Crystal record: ScZr2Zn5 (I4/mmm)

The starting structure is a calculated one from the Alexandria database (agm003479693).

Method
We optimised the atoms and lattice with plane-wave r2SCAN in our DFT code, keeping the symmetry. We then ran the hybrid HSE06 (our DFT code) on the result. For comparison we relaxed it with PBEsol (our DFT code) and the machine-learned potential PET-MAD-S 1.6.

Computing times, on virtual CPUs of a shared AMD EPYC server
Method | k-points | One run
r2SCAN (our DFT code) | 8×8×8 | 54 s on 1 CPU
r2SCAN (VASP) | 8×8×8 | not given
PBEsol (our DFT code) | 8×8×8 | 34 s on 1 CPU
r2SCAN (our DFT code, second run) | 8×8×8 | 34 s on 1 CPU
HSE06 (our DFT code) | 8×8×8 | 62 s on 8 CPUs
HISS (our DFT code) | 8×8×8 | 73 s on 8 CPUs
PET-MAD-S 1.6 | n/a | under 1 s on 1 CPU
One run is the wall time to compute the 8-atom cell from scratch, at fixed geometry with those k-points, plus any analysis of its bands, orbitals and charges, which differs between methods.

HSE06 tends to make a metal's bands too wide and its moments too large, so a GGA is often nearer to measurement. The density of states is a broadened average over interpolated bands, and can be 20% or more from the value at the Fermi level itself.

Structure
The crystal is tetragonal (I4/mmm). Its primitive cell in POSCAR format:
ScZr2Zn5
1.0
0 -4.4699 0
-4.4699 0 0
-2.235 2.235 -6.8154
Sc Zn Zr
1 5 2
Direct
0 0 0
0.5 0.5 0
0.385 0.115 0.7699
0.615 0.885 0.2301
0.885 0.615 0.7699
0.115 0.385 0.2301
0.7398 0.2602 0.4796
0.2602 0.7398 0.5204

Stability
At 0 K, PBEsol finds no imaginary vibration at the zone centre.

Properties
Formation energy (eV/atom): r2SCAN gives −0.323, PBEsol gives −0.305, PET-MAD-S 1.6 gives −0.323
Volume per atom (Å³): r2SCAN gives 17.02, PBEsol gives 16.60, PET-MAD-S 1.6 gives 17.18
Bulk modulus (GPa): PBEsol gives 103, PET-MAD-S 1.6 gives 84
Density of states at E_F (states/eV per atom): r2SCAN gives 0.46, HSE06 gives 0.39, PBEsol gives 0.50
Shear modulus (GPa): PBEsol gives 42, PET-MAD-S 1.6 gives 33
Debye temperature from elasticity (K): PBEsol gives 323, PET-MAD-S 1.6 gives 286
Highest phonon at Γ (cm⁻¹): PBEsol gives 272, PET-MAD-S 1.6 gives 256

It has no band gap in r2SCAN. It has none in HSE06 or HISS either.